Relaxed structures: Hf3AlN

The amount of Ca in Hf3AlN was varied, by putting it in place of one Hf atom (14-fold site) in cells of 30, 20 and 10 atoms. In each cell the atoms and the lattice relaxed.

Hf3AlN (Cmcm), relaxed in HSE12s:
{"group": "Cmcm", "cell": {"a": 3.312, "b": 11.376, "c": 8.859}, "sites": [["Al", "4c", 0, 0.2529, 0.25], ["Hf", "4c", 0, 0.0435, 0.75], ["Hf", "8f", 0, 0.3724, 0.5418], ["N", "4a", 0, 0, 0]]}

Ca substituting for Hf (14-fold site) in Hf3AlN (Cmcm), 5.56% Ca, relaxed in r2SCAN:
{"group": "Amm2", "cell": {"a": 8.961, "b": 9.94, "c": 11.36}, "sites": [["Al", "2a", 0, 0, 0.0816], ["Al", "2b", 0.5, 0, 0.5862], ["Al", "4d", 0, 0.1753, 0.5862], ["Al", "4e", 0.5, 0.1667, 0.085], ["Ca", "2a", 0, 0, 0.3772], ["Hf", "2b", 0.5, 0, 0.289], ["Hf", "4c", 0.2111, 0, 0.7041], ["Hf", "4c", 0.2912, 0, 0.9609], ["Hf", "4d", 0, 0.1601, 0.8737], ["Hf", "4e", 0.5, 0.1672, 0.7904], ["Hf", "8f", 0.2149, 0.1658, 0.2047], ["Hf", "8f", 0.2928, 0.1668, 0.4619], ["N", "4c", 0.259, 0, 0.3332], ["N", "8f", 0.2501, 0.1672, 0.8331]]}

Ca substituting for Hf (14-fold site) in Hf3AlN (Cmcm), 5.56% Ca, relaxed in PBEsol:
{"group": "Amm2", "cell": {"a": 8.928, "b": 9.87, "c": 11.289}, "sites": [["Al", "2a", 0, 0, 0.0818], ["Al", "2b", 0.5, 0, 0.5859], ["Al", "4d", 0, 0.175, 0.5864], ["Al", "4e", 0.5, 0.1668, 0.0847], ["Ca", "2a", 0, 0, 0.3765], ["Hf", "2b", 0.5, 0, 0.29], ["Hf", "4c", 0.2118, 0, 0.7044], ["Hf", "4c", 0.2904, 0, 0.9604], ["Hf", "4d", 0, 0.1606, 0.8725], ["Hf", "4e", 0.5, 0.1674, 0.7921], ["Hf", "8f", 0.2155, 0.1658, 0.2051], ["Hf", "8f", 0.2922, 0.1668, 0.4615], ["N", "4c", 0.2585, 0, 0.3331], ["N", "8f", 0.25, 0.1672, 0.8331]]}

Ca substituting for Hf (14-fold site) in Hf3AlN (Cmcm), 5.56% Ca, relaxed in HSE06:
{"group": "Amm2", "cell": {"a": 8.974, "b": 9.943, "c": 11.381}, "sites": [["Al", "2a", 0, 0, 0.082], ["Al", "2b", 0.5, 0, 0.5857], ["Al", "4d", 0, 0.1752, 0.5866], ["Al", "4e", 0.5, 0.1665, 0.0848], ["Ca", "2a", 0, 0, 0.3773], ["Hf", "2b", 0.5, 0, 0.2893], ["Hf", "4c", 0.2119, 0, 0.7047], ["Hf", "4c", 0.2907, 0, 0.9602], ["Hf", "4d", 0, 0.1595, 0.8739], ["Hf", "4e", 0.5, 0.1676, 0.7902], ["Hf", "8f", 0.2152, 0.1659, 0.2052], ["Hf", "8f", 0.2924, 0.1669, 0.4613], ["N", "4c", 0.2588, 0, 0.3334], ["N", "8f", 0.2501, 0.1672, 0.8331]]}

Ca substituting for Hf (14-fold site) in Hf3AlN (Cmcm), 5.56% Ca, relaxed in HSE12s:
{"group": "Amm2", "cell": {"a": 8.969, "b": 9.943, "c": 11.391}, "sites": [["Al", "2a", 0, 0, 0.0817], ["Al", "2b", 0.5, 0, 0.5859], ["Al", "4d", 0, 0.175, 0.5863], ["Al", "4e", 0.5, 0.1666, 0.085], ["Ca", "2a", 0, 0, 0.3774], ["Hf", "2b", 0.5, 0, 0.2891], ["Hf", "4c", 0.2118, 0, 0.7049], ["Hf", "4c", 0.2908, 0, 0.9601], ["Hf", "4d", 0, 0.1597, 0.8739], ["Hf", "4e", 0.5, 0.1675, 0.7902], ["Hf", "8f", 0.215, 0.1659, 0.2054], ["Hf", "8f", 0.2925, 0.1669, 0.4612], ["N", "4c", 0.2589, 0, 0.3333], ["N", "8f", 0.2501, 0.1672, 0.8331]]}

Ca substituting for Hf (14-fold site) in Hf3AlN (Cmcm), 8.33% Ca, relaxed in r2SCAN:
20
Lattice="-1.6616 5.6849 0 6.6425 -0.0011 0 -3.3212 0.0006 -8.9954" pbc="T T T"
N 0 0.008 -8.98
Hf -3.335 4.221 -8.669
Hf 0.012 4.225 -8.681
Hf -0.01 0.453 -6.747
Ca 3.329 0.486 -6.747
Al 1.588 2.837 -6.747
Al -1.592 2.895 -6.747
Hf 0.012 4.225 -4.812
Hf 3.307 4.22 -4.824
N 0 0.008 -4.513
N 1.66 5.67 -4.393
Hf -1.662 1.459 -4.113
Hf 1.663 1.451 -4.106
Al 0 2.863 -2.251
Hf -1.66 5.19 -2.288
Al 3.321 2.863 -2.247
Hf 1.661 5.189 -2.209
Hf 1.659 1.459 -0.385
Hf 4.984 1.451 -0.392
N -1.662 5.671 -0.105

Ca substituting for Hf (14-fold site) in Hf3AlN (Cmcm), 8.33% Ca, relaxed in PBEsol:
20
Lattice="-1.6487 5.6486 0 6.5931 -0.0004 0 -3.2966 0.0002 -8.9648" pbc="T T T"
N 0 0.008 -8.946
Hf 0.012 4.201 -8.657
Hf -3.309 4.196 -8.646
Hf -0.008 0.436 -6.724
Ca 3.304 0.475 -6.724
Al 1.58 2.823 -6.724
Al -1.583 2.879 -6.724
Hf 0.012 4.201 -4.791
Hf 3.284 4.196 -4.801
N 0 0.008 -4.501
N 1.648 5.633 -4.383
Hf -1.65 1.444 -4.104
Hf 1.651 1.438 -4.097
Hf -1.648 5.172 -2.284
Al 0 2.842 -2.243
Al 3.297 2.841 -2.239
Hf 1.649 5.172 -2.198
Hf 1.646 1.444 -0.379
Hf 4.947 1.438 -0.386
N -1.649 5.634 -0.1

Ca substituting for Hf (14-fold site) in Hf3AlN (Cmcm), 8.33% Ca, relaxed in HSE06:
20
Lattice="-1.6622 5.6975 0 6.6448 -0.0012 0 -3.3224 0.0006 -9.007" pbc="T T T"
N 0.001 0.008 -8.991
Hf -3.337 4.238 -8.685
Hf 0.013 4.239 -8.691
Hf -0.011 0.449 -6.755
Ca 3.331 0.488 -6.755
Al 1.59 2.842 -6.755
Al -1.594 2.904 -6.755
Hf 0.013 4.239 -4.819
Hf 3.308 4.237 -4.826
N 0.001 0.008 -4.52
N 1.659 5.684 -4.4
Hf 1.663 1.448 -4.114
Hf -1.662 1.456 -4.121
Al 0 2.868 -2.255
Hf -1.66 5.204 -2.292
Al 3.322 2.868 -2.249
Hf 1.662 5.204 -2.212
Hf 4.985 1.447 -0.389
Hf 1.66 1.455 -0.383
N -1.663 5.684 -0.104

Ca substituting for Hf (14-fold site) in Hf3AlN (Cmcm), 8.33% Ca, relaxed in HSE12s:
20
Lattice="-1.6619 5.7032 0 6.644 -0.0011 0 -3.322 0.0005 -9.0017" pbc="T T T"
N 0 0.008 -8.986
Hf -3.336 4.244 -8.678
Hf 0.013 4.245 -8.686
Hf -0.01 0.451 -6.751
Ca 3.33 0.489 -6.751
Al 1.591 2.843 -6.751
Al -1.594 2.903 -6.751
Hf 0.013 4.245 -4.817
Hf 3.308 4.243 -4.824
N 0 0.008 -4.516
N 1.659 5.689 -4.397
Hf 1.664 1.448 -4.111
Hf -1.663 1.456 -4.118
Al 0 2.874 -2.254
Hf -1.66 5.209 -2.29
Al 3.322 2.873 -2.247
Hf 1.662 5.208 -2.211
Hf 4.986 1.447 -0.389
Hf 1.659 1.455 -0.383
N -1.663 5.69 -0.104

Ca substituting for Hf (14-fold site) in Hf3AlN (Cmcm), 16.7% Ca, relaxed in r2SCAN:
10
Lattice="3.2944 0 0 1.6472 5.7183 0 0 0 9.253" pbc="T T T"
Hf 3.294 4.226 0.238
Ca 3.294 0.46 2.313
Al 1.647 2.995 2.313
Hf 3.294 4.226 4.388
N 1.647 5.709 4.723
Hf 1.647 1.449 5.086
Al 3.294 2.875 6.94
Hf 1.647 5.211 6.94
Hf 1.647 1.449 8.794
N 1.647 5.709 9.156

Ca substituting for Hf (14-fold site) in Hf3AlN (Cmcm), 16.7% Ca, relaxed in PBEsol:
10
Lattice="3.27 0 0 1.635 5.6746 0 0 0 9.2178" pbc="T T T"
Hf 3.27 4.195 0.236
Ca 3.27 0.455 2.304
Al 1.635 2.98 2.304
Hf 3.27 4.195 4.373
N 1.635 5.661 4.699
Hf 1.635 1.433 5.062
Al 3.27 2.847 6.913
Hf 1.635 5.187 6.913
Hf 1.635 1.433 8.764
N 1.635 5.661 9.127

Ca substituting for Hf (14-fold site) in Hf3AlN (Cmcm), 16.7% Ca, relaxed in HSE06:
10
Lattice="3.2957 0 0 1.6479 5.732 0 0 0 9.27" pbc="T T T"
Hf 3.296 4.243 0.233
Ca 3.296 0.461 2.318
Al 1.648 3.009 2.318
Hf 3.296 4.243 4.402
N 1.648 5.724 4.732
Hf 1.648 1.443 5.094
Al 3.296 2.879 6.953
Hf 1.648 5.224 6.953
Hf 1.648 1.443 8.811
N 1.648 5.724 9.173

Ca substituting for Hf (14-fold site) in Hf3AlN (Cmcm), 16.7% Ca, relaxed in HSE12s:
10
Lattice="3.2951 0 0 1.6476 5.7359 0 0 0 9.2676" pbc="T T T"
Hf 3.295 4.248 0.234
Ca 3.295 0.46 2.317
Al 1.648 3.007 2.317
Hf 3.295 4.248 4.4
N 1.648 5.728 4.733
Hf 1.648 1.444 5.092
Al 3.295 2.883 6.951
Hf 1.648 5.226 6.951
Hf 1.648 1.444 8.81
N 1.648 5.728 9.169
